Relaxed structures: LaAuO3

Films of LaAuO3 with (100) faces were cut to different thicknesses. Each has the bulk's composition, and bare surfaces. Indices refer to the conventional cell of the ordered crystal (P21/m). The in-plane lattice was held at the bulk's, and all atoms relaxed.

LaAuO3 (P21/m), relaxed in r2SCAN+rVV10:
{"group": "P2_1/m", "cell": {"a": 3.939, "b": 6.558, "c": 6.221, "beta": 104.75}, "sites": [["Au", "2a", 0, 0, 0], ["La", "2e", 0.2912, 0.25, 0.591], ["O", "2e", 0.2938, 0.25, 0.9987], ["O", "4f", 0.1831, 0.5263, 0.3286]]}

The (100) surface of LaAuO3 (P21/m), 3.8 Å film, relaxed in HSE06:
10
Lattice="6.5838 0 0 0 6.1853 0 0 0 15.2163" pbc="T T F"
O 4.938 5.532 6.527
La 4.938 1.81 6.739
O 0.051 3.303 7.043
O 3.24 3.303 7.043
Au 0 5.186 7.608
Au 3.292 5.186 7.608
O 3.343 0.884 8.173
O 6.532 0.884 8.173
La 1.646 2.377 8.477
O 1.646 4.839 8.689

The (100) surface of LaAuO3 (P21/m), 3.8 Å film, relaxed in PBEsol:
10
Lattice="6.55 0 0 0 6.1795 0 0 0 15.2163" pbc="T T F"
O 4.912 5.517 6.497
La 4.912 1.8 6.732
O 0.055 3.29 7.04
O 3.22 3.29 7.04
Au 0 5.181 7.608
Au 3.275 5.181 7.608
O 3.33 0.892 8.176
O 6.495 0.892 8.176
La 1.637 2.383 8.484
O 1.637 4.845 8.72

The (100) surface of LaAuO3 (P21/m), 3.8 Å film, relaxed in r2SCAN:
10
Lattice="6.5925 0 0 0 6.2216 0 0 0 15.2163" pbc="T T F"
O 4.944 5.555 6.502
La 4.944 1.819 6.72
O 0.053 3.317 7.05
O 3.243 3.317 7.05
Au 0 5.216 7.608
Au 3.296 5.216 7.608
O 3.349 0.894 8.166
O 6.539 0.894 8.166
La 1.648 2.392 8.497
O 1.648 4.878 8.714

The (100) surface of LaAuO3 (P21/m), 3.8 Å film, relaxed in r2SCAN+rVV10:
10
Lattice="6.5592 0 0 0 6.2181 0 0 0 15.2163" pbc="T T F"
O 4.919 5.549 6.493
La 4.919 1.816 6.71
O 0.055 3.316 7.052
O 3.225 3.316 7.052
Au 0 5.213 7.608
Au 3.279 5.213 7.608
O 3.334 0.893 8.164
O 6.504 0.893 8.164
La 1.64 2.393 8.506
O 1.64 4.878 8.724

The (100) surface of LaAuO3 (P21/m), 7.6 Å film, relaxed in HSE06:
20
Lattice="6.5838 0 0 0 6.1853 0 0 0 19.0312" pbc="T T F"
O 4.938 5.544 6.478
La 4.938 1.868 6.677
O 0.062 3.297 6.995
O 3.23 3.297 6.995
Au 3.304 5.179 7.564
Au 6.572 5.179 7.564
O 3.471 0.849 8.281
O 6.405 0.849 8.281
La 1.646 2.39 8.63
O 1.646 4.864 8.63
La 4.938 0.797 10.401
O 4.938 4.508 10.401
O 0.179 2.338 10.751
O 3.113 2.338 10.751
Au 0.012 4.194 11.467
Au 3.28 4.194 11.467
O 3.354 6.076 12.037
O 6.522 6.076 12.037
La 1.646 1.319 12.354
O 1.646 3.828 12.554

The (100) surface of LaAuO3 (P21/m), 7.6 Å film, relaxed in PBEsol:
20
Lattice="6.55 0 0 0 6.1795 0 0 0 19.0312" pbc="T T F"
O 4.912 5.542 6.476
La 4.912 1.873 6.692
O 0.065 3.298 7.018
O 3.21 3.298 7.018
Au 3.288 5.184 7.594
Au 6.537 5.184 7.594
O 3.455 0.871 8.295
O 6.37 0.871 8.295
La 1.637 2.404 8.653
O 1.637 4.882 8.693
O 4.912 4.481 10.338
La 4.912 0.78 10.378
O 0.18 2.313 10.736
O 3.095 2.313 10.736
Au 0.013 4.18 11.438
Au 3.262 4.18 11.438
O 3.34 6.066 12.013
O 6.485 6.066 12.013
La 1.637 1.311 12.34
O 1.637 3.822 12.555

The (100) surface of LaAuO3 (P21/m), 7.6 Å film, relaxed in r2SCAN:
20
Lattice="6.5925 0 0 0 6.2216 0 0 0 19.0312" pbc="T T F"
O 4.944 5.575 6.47
La 4.944 1.889 6.667
O 0.061 3.322 7.009
O 3.235 3.322 7.009
Au 3.309 5.216 7.582
Au 6.58 5.216 7.582
O 3.475 0.869 8.281
O 6.413 0.869 8.281
La 1.648 2.414 8.647
O 1.648 4.913 8.68
La 4.944 0.792 10.384
O 4.944 4.514 10.352
O 0.179 2.337 10.751
O 3.117 2.337 10.751
Au 0.013 4.211 11.449
Au 3.283 4.211 11.449
O 3.357 6.105 12.022
O 6.531 6.105 12.022
La 1.648 1.317 12.364
O 1.648 3.853 12.561

The (100) surface of LaAuO3 (P21/m), 7.6 Å film, relaxed in r2SCAN+rVV10:
20
Lattice="6.5592 0 0 0 6.2181 0 0 0 19.0312" pbc="T T F"
O 4.919 5.569 6.479
La 4.919 1.886 6.671
O 0.06 3.323 7.025
O 3.219 3.323 7.025
Au 3.292 5.213 7.602
Au 6.546 5.213 7.602
O 3.456 0.87 8.286
O 6.382 0.87 8.286
La 1.64 2.416 8.66
O 1.64 4.916 8.711
O 4.919 4.506 10.32
La 4.919 0.788 10.371
O 0.177 2.334 10.745
O 3.103 2.334 10.745
Au 0.013 4.209 11.429
Au 3.266 4.209 11.429
O 3.34 6.099 12.006
O 6.499 6.099 12.006
La 1.64 1.318 12.36
O 1.64 3.854 12.552

The (100) surface of LaAuO3 (P21/m), 11.4 Å film, relaxed in HSE06:
30
Lattice="6.5838 0 0 0 6.1853 0 0 0 22.8462" pbc="T T F"
O 4.938 5.536 6.456
La 4.938 1.866 6.647
O 0.06 3.288 6.975
O 3.231 3.288 6.975
Au 3.304 5.169 7.543
Au 6.571 5.169 7.543
O 3.477 0.839 8.262
O 6.398 0.84 8.262
La 1.646 2.378 8.631
O 1.646 4.858 8.609
La 4.938 0.824 10.342
O 4.938 4.512 10.351
O 0.175 2.34 10.707
O 3.116 2.34 10.707
Au 0 4.186 11.423
Au 3.292 4.186 11.423
O 3.467 6.033 12.139
O 6.408 6.033 12.139
La 1.646 1.363 12.504
O 1.646 3.861 12.495
O 4.938 3.515 14.237
La 4.938 5.995 14.216
O 0.185 1.348 14.584
O 3.106 1.348 14.584
Au 0.012 3.204 15.303
Au 3.279 3.204 15.303
O 3.352 5.085 15.871
O 6.523 5.085 15.871
La 1.646 0.322 16.199
O 1.646 2.837 16.391

The (100) surface of LaAuO3 (P21/m), 11.4 Å film, relaxed in PBEsol:
30
Lattice="6.55 0 0 0 6.1795 0 0 0 22.8462" pbc="T T F"
O 4.912 5.542 6.476
La 4.912 1.878 6.684
O 0.063 3.297 7.021
O 3.212 3.297 7.021
Au 3.289 5.183 7.594
Au 6.536 5.183 7.594
O 3.46 0.871 8.297
O 6.364 0.871 8.297
La 1.637 2.401 8.672
O 1.637 4.884 8.694
La 4.912 0.82 10.346
O 4.912 4.495 10.316
O 0.176 2.327 10.716
O 3.098 2.327 10.716
Au 0 4.183 11.423
Au 3.275 4.183 11.423
O 3.451 6.038 12.13
O 6.373 6.038 12.13
La 1.637 1.366 12.501
O 1.637 3.87 12.53
O 4.912 3.481 14.152
La 4.912 5.964 14.174
O 0.185 1.315 14.55
O 3.089 1.315 14.55
Au 0.014 3.182 15.252
Au 3.261 3.182 15.252
O 3.338 5.068 15.825
O 6.487 5.068 15.825
La 1.637 0.308 16.163
O 1.637 2.823 16.37

The (100) surface of LaAuO3 (P21/m), 11.4 Å film, relaxed in r2SCAN:
30
Lattice="6.5925 0 0 0 6.2216 0 0 0 22.8462" pbc="T T F"
O 4.944 5.573 6.455
La 4.944 1.892 6.645
O 0.059 3.32 6.997
O 3.236 3.32 6.997
Au 3.31 5.213 7.568
Au 6.579 5.213 7.568
O 3.481 0.866 8.269
O 6.407 0.866 8.269
La 1.648 2.41 8.652
O 1.648 4.913 8.665
La 4.944 0.828 10.337
O 4.944 4.524 10.319
O 0.174 2.349 10.715
O 3.121 2.349 10.715
Au 0 4.211 11.423
Au 3.296 4.211 11.423
O 3.471 6.073 12.131
O 6.417 6.073 12.131
La 1.648 1.373 12.509
O 1.648 3.898 12.527
O 4.944 3.509 14.181
La 4.944 6.012 14.194
O 0.184 1.335 14.577
O 3.111 1.335 14.577
Au 0.013 3.209 15.278
Au 3.282 3.209 15.278
O 3.356 5.102 15.85
O 6.533 5.102 15.85
La 1.648 0.309 16.201
O 1.648 2.849 16.391

The (100) surface of LaAuO3 (P21/m), 11.4 Å film, relaxed in r2SCAN+rVV10:
30
Lattice="6.5592 0 0 0 6.2181 0 0 0 22.8462" pbc="T T F"
O 4.919 5.566 6.48
La 4.919 1.888 6.665
O 0.059 3.32 7.028
O 3.22 3.32 7.028
Au 3.293 5.209 7.604
Au 6.545 5.209 7.604
O 3.461 0.868 8.289
O 6.377 0.868 8.289
La 1.64 2.412 8.678
O 1.64 4.916 8.714
La 4.919 0.824 10.341
O 4.919 4.515 10.306
O 0.171 2.347 10.725
O 3.108 2.347 10.725
Au 0 4.209 11.423
Au 3.279 4.209 11.423
O 3.45 6.07 12.122
O 6.388 6.07 12.122
La 1.64 1.375 12.505
O 1.64 3.903 12.541
O 4.919 3.501 14.132
La 4.919 6.005 14.168
O 0.181 1.332 14.557
O 3.098 1.332 14.557
Au 0.014 3.208 15.242
Au 3.266 3.208 15.242
O 3.338 5.097 15.818
O 6.5 5.097 15.818
La 1.64 0.311 16.181
O 1.64 2.852 16.366

The (100) surface of LaAuO3 (P21/m), 15.3 Å film, relaxed in HSE06:
40
Lattice="6.5838 0 0 0 6.1853 0 0 0 26.6611" pbc="T T F"
O 4.937 5.534 6.433
La 4.937 1.864 6.624
O 0.06 3.285 6.955
O 3.231 3.285 6.955
Au 3.304 5.167 7.521
Au 6.571 5.167 7.521
O 3.477 0.837 8.239
O 6.398 0.837 8.239
La 1.646 2.375 8.613
O 1.646 4.855 8.588
La 4.937 0.82 10.314
O 4.937 4.504 10.329
O 0.173 2.333 10.686
O 3.118 2.333 10.686
Au 3.292 4.178 11.401
Au 6.583 4.178 11.401
O 3.472 6.024 12.121
O 6.403 6.024 12.121
La 1.646 1.354 12.504
O 1.646 3.856 12.473
O 4.937 3.518 14.188
La 4.937 6.02 14.157
O 0.18 1.35 14.54
O 3.111 1.35 14.54
Au 0.001 3.196 15.26
Au 3.291 3.196 15.26
O 3.465 5.04 15.975
O 6.41 5.04 15.975
La 1.646 0.368 16.347
O 1.646 2.869 16.332
La 4.937 4.999 18.048
O 4.937 2.518 18.074
O 0.185 0.351 18.422
O 3.106 0.351 18.422
Au 0.012 2.207 19.14
Au 3.279 2.207 19.14
O 3.352 4.088 19.706
O 6.523 4.088 19.706
La 1.646 5.509 20.037
O 1.646 1.84 20.228

The (100) surface of LaAuO3 (P21/m), 15.3 Å film, relaxed in PBEsol:
40
Lattice="6.55 0 0 0 6.1795 0 0 0 26.6611" pbc="T T F"
O 4.912 5.544 6.476
La 4.912 1.881 6.682
O 0.063 3.299 7.022
O 3.211 3.299 7.022
Au 3.289 5.185 7.594
Au 6.536 5.185 7.594
O 3.46 0.873 8.295
O 6.364 0.873 8.295
La 1.637 2.403 8.677
O 1.637 4.886 8.694
La 4.912 0.822 10.34
O 4.912 4.494 10.316
O 0.175 2.327 10.717
O 3.1 2.327 10.717
Au 3.276 4.181 11.424
Au 6.549 4.181 11.424
O 3.455 6.035 12.133
O 6.369 6.035 12.133
La 1.637 1.365 12.519
O 1.637 3.871 12.531
O 4.912 3.495 14.13
La 4.912 6.002 14.142
O 0.18 1.331 14.528
O 3.094 1.331 14.528
Au 0.001 3.186 15.237
Au 3.274 3.186 15.237
O 3.45 5.039 15.944
O 6.375 5.039 15.944
La 1.637 0.366 16.321
O 1.637 2.872 16.345
O 4.912 2.481 17.967
La 4.912 4.964 17.985
O 0.185 0.314 18.366
O 3.089 0.314 18.366
Au 0.014 2.182 19.067
Au 3.261 2.182 19.067
O 3.338 4.067 19.639
O 6.486 4.067 19.639
La 1.637 5.485 19.979
O 1.637 1.823 20.186

The (100) surface of LaAuO3 (P21/m), 15.3 Å film, relaxed in r2SCAN:
40
Lattice="6.5925 0 0 0 6.2216 0 0 0 26.6611" pbc="T T F"
O 4.944 5.572 6.44
La 4.944 1.893 6.629
O 0.059 3.32 6.983
O 3.236 3.32 6.983
Au 3.309 5.213 7.553
Au 6.579 5.213 7.553
O 3.481 0.866 8.253
O 6.407 0.866 8.253
La 1.648 2.409 8.641
O 1.648 4.913 8.651
La 4.944 0.828 10.317
O 4.944 4.522 10.304
O 0.173 2.347 10.701
O 3.123 2.347 10.701
Au 3.297 4.208 11.409
Au 6.591 4.208 11.409
O 3.475 6.069 12.12
O 6.413 6.069 12.12
La 1.648 1.37 12.514
O 1.648 3.898 12.513
O 4.944 3.519 14.148
La 4.944 6.047 14.147
O 0.179 1.348 14.541
O 3.116 1.348 14.541
Au 0.001 3.209 15.253
Au 3.295 3.209 15.253
O 3.469 5.07 15.96
O 6.419 5.07 15.96
La 1.648 0.367 16.344
O 1.648 2.895 16.357
O 4.944 2.504 18.011
La 4.944 5.008 18.02
O 0.185 0.329 18.408
O 3.111 0.329 18.408
Au 0.013 2.204 19.108
Au 3.282 2.204 19.108
O 3.356 4.097 19.678
O 6.532 4.097 19.678
La 1.648 5.524 20.032
O 1.648 1.844 20.221

The (100) surface of LaAuO3 (P21/m), 15.3 Å film, relaxed in r2SCAN+rVV10:
40
Lattice="6.5592 0 0 0 6.2181 0 0 0 26.6611" pbc="T T F"
O 4.919 5.564 6.482
La 4.919 1.888 6.666
O 0.059 3.318 7.031
O 3.22 3.318 7.031
Au 3.293 5.208 7.606
Au 6.545 5.208 7.606
O 3.461 0.866 8.29
O 6.377 0.866 8.29
La 1.639 2.411 8.684
O 1.639 4.915 8.716
La 4.919 0.823 10.337
O 4.919 4.511 10.307
O 0.169 2.344 10.727
O 3.11 2.344 10.727
Au 3.28 4.204 11.425
Au 6.558 4.204 11.425
O 3.454 6.065 12.126
O 6.384 6.065 12.126
La 1.639 1.372 12.524
O 1.639 3.903 12.543
O 4.919 3.51 14.118
La 4.919 6.04 14.138
O 0.175 1.347 14.535
O 3.104 1.347 14.535
Au 0.001 3.208 15.236
Au 3.278 3.208 15.236
O 3.449 5.068 15.934
O 6.389 5.068 15.934
La 1.639 0.371 16.324
O 1.639 2.902 16.354
O 4.919 2.498 17.945
La 4.919 5.002 17.977
O 0.181 0.328 18.372
O 3.098 0.328 18.372
Au 0.013 2.205 19.055
Au 3.265 2.205 19.055
O 3.338 4.094 19.63
O 6.5 4.094 19.63
La 1.639 5.525 19.995
O 1.639 1.849 20.179
